Relaxed structures: CaMgO4

The Ca and Mg atoms of CaMgO4 were arranged in different patterns on the sites that they share. All patterns used one cell of 24 atoms with 8 of these sites, and the atoms and the lattice relaxed.

CaMgO4 (P21/c), P-1 order with 67% unlike pairs, relaxed in HSE06 (VASP):
{"group": "P2_1/c", "cell": {"a": 5.108, "b": 5.058, "c": 5.176, "beta": 90.3}, "sites": [["Ca", "2a", 0, 0, 0], ["Mg", "2d", 0.5, 0, 0.5], ["O", "4e", 0.1081, 0.5576, 0.0745], ["O", "4e", 0.4485, 0.0964, 0.0947]]}

CaMgO4 (P21/c), P-1 order with 67% unlike pairs, relaxed in PBEsol (VASP):
{"group": "P2_1/c", "cell": {"a": 5.112, "b": 5.014, "c": 5.168, "beta": 91.16}, "sites": [["Ca", "2a", 0, 0, 0], ["Mg", "2d", 0.5, 0, 0.5], ["O", "4e", 0.1106, 0.0552, 0.5786], ["O", "4e", 0.4469, 0.5975, 0.5954]]}

CaMgO4 (P21/c), P-1 order with 67% unlike pairs, relaxed in r2SCAN (VASP):
{"group": "P2_1/c", "cell": {"a": 5.126, "b": 5.016, "c": 5.177, "beta": 90.95}, "sites": [["Ca", "2a", 0, 0, 0], ["Mg", "2d", 0.5, 0, 0.5], ["O", "4e", 0.1124, 0.5538, 0.0774], ["O", "4e", 0.4487, 0.0984, 0.0971]]}

CaMgO4 (P-1), P-1 order with 58% unlike pairs, relaxed in PBEsol (VASP):
{"group": "P-1", "cell": {"a": 7.186, "b": 7.196, "c": 7.203, "alpha": 90.11, "beta": 119.71, "gamma": 119.34}, "sites": [["Ca", "1a", 0, 0, 0], ["Ca", "1b", 0, 0, 0.5], ["Ca", "1c", 0, 0.5, 0], ["Ca", "1f", 0.5, 0, 0.5], ["Mg", "1d", 0.5, 0, 0], ["Mg", "1e", 0.5, 0.5, 0], ["Mg", "1g", 0, 0.5, 0.5], ["Mg", "1h", 0.5, 0.5, 0.5], ["O", "2i", 0.074, 0.7899, 0.2234], ["O", "2i", 0.0974, 0.721, 0.7735], ["O", "2i", 0.1089, 0.2374, 0.2985], ["O", "2i", 0.1158, 0.3293, 0.719], ["O", "2i", 0.4058, 0.6875, 0.623], ["O", "2i", 0.4324, 0.6168, 0.217], ["O", "2i", 0.4377, 0.1357, 0.7409], ["O", "2i", 0.4396, 0.2187, 0.1247]]}

CaMgO4 (P-1), P-1 order with 58% unlike pairs, relaxed in r2SCAN (VASP):
{"group": "P-1", "cell": {"a": 7.2, "b": 7.204, "c": 7.212, "alpha": 90.17, "beta": 119.77, "gamma": 119.16}, "sites": [["Ca", "1a", 0, 0, 0], ["Ca", "1b", 0, 0, 0.5], ["Ca", "1c", 0, 0.5, 0], ["Ca", "1f", 0.5, 0, 0.5], ["Mg", "1d", 0.5, 0, 0], ["Mg", "1e", 0.5, 0.5, 0], ["Mg", "1g", 0, 0.5, 0.5], ["Mg", "1h", 0.5, 0.5, 0.5], ["O", "2i", 0.0733, 0.7903, 0.2247], ["O", "2i", 0.0985, 0.7223, 0.7725], ["O", "2i", 0.1118, 0.2397, 0.2996], ["O", "2i", 0.1183, 0.3325, 0.7198], ["O", "2i", 0.4043, 0.6858, 0.6218], ["O", "2i", 0.4334, 0.616, 0.2171], ["O", "2i", 0.4395, 0.136, 0.743], ["O", "2i", 0.4401, 0.2187, 0.1242]]}

CaMgO4 (R-3), P-1 order with 50% unlike pairs, relaxed in PBEsol (VASP):
{"group": "R-3", "cell": {"a": 7.203, "c": 17.951}, "sites": [["Ca", "3a", 0, 0, 0], ["Ca", "9e", 0, 0.5, 0], ["Mg", "3b", 0, 0, 0.5], ["Mg", "9d", 0, 0.5, 0.5], ["O", "6c", 0, 0, 0.2012], ["O", "6c", 0, 0, 0.2838], ["O", "18f", 0.0468, 0.2744, 0.0783], ["O", "18f", 0.0549, 0.4486, 0.2282]]}

CaMgO4 (R-3), P-1 order with 50% unlike pairs, relaxed in r2SCAN (VASP):
{"group": "R-3", "cell": {"a": 7.215, "c": 18.011}, "sites": [["Ca", "3a", 0, 0, 0], ["Ca", "9e", 0, 0.5, 0], ["Mg", "3b", 0, 0, 0.5], ["Mg", "9d", 0, 0.5, 0.5], ["O", "6c", 0, 0, 0.2008], ["O", "6c", 0, 0, 0.2837], ["O", "18f", 0.0454, 0.7716, 0.0789], ["O", "18f", 0.0551, 0.6063, 0.2277]]}
